Relaxed structures: InAlPAs

In InAlPAs, every In atom was replaced by Sb, Tl or Bi. Each began in the structure of InAlPAs, and the atoms and the lattice relaxed within its symmetry.

BiAlPAs (P3m1), unstable to distortion according to a learned potential, relaxed in PBEsol (GPAW):
{"group": "P3m1", "cell": {"a": 3.941, "c": 8.076}, "sites": [["Al", "1a", 0, 0, 0.4979], ["As", "1a", 0, 0, 0.8181], ["Bi", "1c", "2/3", "1/3", 0.0098], ["P", "1c", "2/3", "1/3", 0.4243]]}

BiAlPAs (P3m1), held on the lattice of InAlPAs, relaxed in PBEsol (GPAW):
{"group": "P3m1", "cell": {"a": 4.063, "c": 6.72}, "sites": [["Al", "1a", 0, 0, 0.459], ["As", "1a", 0, 0, 0.8201], ["Bi", "1c", "2/3", "1/3", 0.0239], ["P", "1c", "2/3", "1/3", 0.447]]}
